Relaxed structures: NaLi2AgI4

In NaLi2AgI4, every Ag atom was replaced by K or Au. Each began in the structure of NaLi2AgI4, and the atoms and the lattice relaxed within its symmetry.

NaLi2AgI4 (I-42m), relaxed in LDA (GPAW):
{"group": "I-42m", "cell": {"a": 6.475, "c": 12.652}, "sites": [["Ag", "2b", 0, 0, 0.5], ["I", "8i", 0.2363, 0.2363, 0.636], ["Li", "4d", 0, 0.5, 0.25], ["Na", "2a", 0, 0, 0]]}

NaLi2AgI4 (I-42m), relaxed in r2SCAN+SOC (our DFT code):
{"group": "I-42m", "cell": {"a": 6.627, "c": 13.208}, "sites": [["Ag", "2b", 0, 0, 0.5], ["I", "8i", 0.2379, 0.2379, 0.6353], ["Li", "4d", 0, 0.5, 0.25], ["Na", "2a", 0, 0, 0]]}

NaLi2AgI4 (I-42m), relaxed in mBEEF (VASP):
{"group": "I-42m", "cell": {"a": 6.608, "c": 13.195}, "sites": [["Ag", "2b", 0, 0, 0.5], ["I", "8i", 0.2402, 0.2402, 0.636], ["Li", "4d", 0, 0.5, 0.25], ["Na", "2a", 0, 0, 0]]}

NaLi2AgI4 (I-42m), relaxed in WC (SIESTA):
{"group": "I-42m", "cell": {"a": 6.647, "c": 12.702}, "sites": [["Ag", "2b", 0, 0, 0.5], ["I", "8i", 0.2348, 0.2348, 0.6361], ["Li", "4d", 0, 0.5, 0.25], ["Na", "2a", 0, 0, 0]]}

NaLi2KI4 (I-42m), relaxed in PBEsol (our DFT code):
{"group": "I-42m", "cell": {"a": 6.8, "c": 14.011}, "sites": [["I", "8i", 0.2295, 0.2295, 0.15], ["K", "2b", 0, 0, 0.5], ["Li", "4d", 0, 0.5, 0.25], ["Na", "2a", 0, 0, 0]]}

NaLi2KI4 (I-42m), relaxed in r2SCAN+SOC (our DFT code):
{"group": "I-42m", "cell": {"a": 6.872, "c": 14.171}, "sites": [["I", "8i", 0.2292, 0.2292, 0.1486], ["K", "2b", 0, 0, 0.5], ["Li", "4d", 0, 0.5, 0.25], ["Na", "2a", 0, 0, 0]]}

NaLi2KI4 (I-42m), relaxed in mBEEF (VASP):
{"group": "I-42m", "cell": {"a": 6.825, "c": 14.194}, "sites": [["I", "8i", 0.2285, 0.2285, 0.1484], ["K", "2b", 0, 0, 0.5], ["Li", "4d", 0, 0.5, 0.25], ["Na", "2a", 0, 0, 0]]}

NaLi2AuI4 (I-42m), relaxed in PBEsol (our DFT code) (doubtful: two programs disagree under PBEsol):
{"group": "I-42m", "cell": {"a": 6.58, "c": 12.769}, "sites": [["Au", "2b", 0, 0, 0.5], ["I", "8i", 0.2327, 0.2327, 0.6356], ["Li", "4d", 0, 0.5, 0.25], ["Na", "2a", 0, 0, 0]]}

NaLi2AuI4 (I-42m), relaxed in LDA (GPAW):
{"group": "I-42m", "cell": {"a": 6.471, "c": 12.598}, "sites": [["Au", "2b", 0, 0, 0.5], ["I", "8i", 0.2357, 0.2357, 0.6362], ["Li", "4d", 0, 0.5, 0.25], ["Na", "2a", 0, 0, 0]]}

NaLi2AuI4 (I-42m), relaxed in r2SCAN+SOC (our DFT code):
{"group": "I-42m", "cell": {"a": 6.613, "c": 13.036}, "sites": [["Au", "2b", 0, 0, 0.5], ["I", "8i", 0.2347, 0.2347, 0.6345], ["Li", "4d", 0, 0.5, 0.25], ["Na", "2a", 0, 0, 0]]}

NaLi2AuI4 (I-42m), relaxed in mBEEF (VASP):
{"group": "I-42m", "cell": {"a": 6.57, "c": 12.974}, "sites": [["Au", "2b", 0, 0, 0.5], ["I", "8i", 0.2345, 0.2345, 0.634], ["Li", "4d", 0, 0.5, 0.25], ["Na", "2a", 0, 0, 0]]}

NaLi2AuI4 (I-42m), relaxed in WC (SIESTA):
{"group": "I-42m", "cell": {"a": 6.628, "c": 12.707}, "sites": [["Au", "2b", 0, 0, 0.5], ["I", "8i", 0.2338, 0.2338, 0.6363], ["Li", "4d", 0, 0.5, 0.25], ["Na", "2a", 0, 0, 0]]}

NaLi2AuI4 (I-42m), held on the lattice of NaLi2AgI4, relaxed in r2SCAN (our DFT code):
{"group": "I-42m", "cell": {"a": 6.626, "c": 13.205}, "sites": [["Au", "2b", 0, 0, 0.5], ["I", "8i", 0.2347, 0.2347, 0.6343], ["Li", "4d", 0, 0.5, 0.25], ["Na", "2a", 0, 0, 0]]}

NaLi2AuI4 (I-42m), held on the lattice of NaLi2AgI4, relaxed in PBEsol (our DFT code):
{"group": "I-42m", "cell": {"a": 6.585, "c": 12.884}, "sites": [["Au", "2b", 0, 0, 0.5], ["I", "8i", 0.2323, 0.2323, 0.6353], ["Li", "4d", 0, 0.5, 0.25], ["Na", "2a", 0, 0, 0]]}

NaLi2AuI4 (I-42m), held on the lattice of NaLi2AgI4, relaxed in r2SCAN+SOC (our DFT code):
{"group": "I-42m", "cell": {"a": 6.627, "c": 13.208}, "sites": [["Au", "2b", 0, 0, 0.5], ["I", "8i", 0.234, 0.234, 0.634], ["Li", "4d", 0, 0.5, 0.25], ["Na", "2a", 0, 0, 0]]}

NaLi2AuI4 (I-42m), held on the lattice of NaLi2AgI4, relaxed in mBEEF (VASP):
{"group": "I-42m", "cell": {"a": 6.605, "c": 13.208}, "sites": [["Au", "2b", 0, 0, 0.5], ["I", "8i", 0.2337, 0.2337, 0.6332], ["Li", "4d", 0, 0.5, 0.25], ["Na", "2a", 0, 0, 0]]}

NaLi2AuI4 (I-42m), held on the lattice of NaLi2AgI4, relaxed in WC (SIESTA):
{"group": "I-42m", "cell": {"a": 6.627, "c": 12.774}, "sites": [["Au", "2b", 0, 0, 0.5], ["I", "8i", 0.2336, 0.2336, 0.6361], ["Li", "4d", 0, 0.5, 0.25], ["Na", "2a", 0, 0, 0]]}
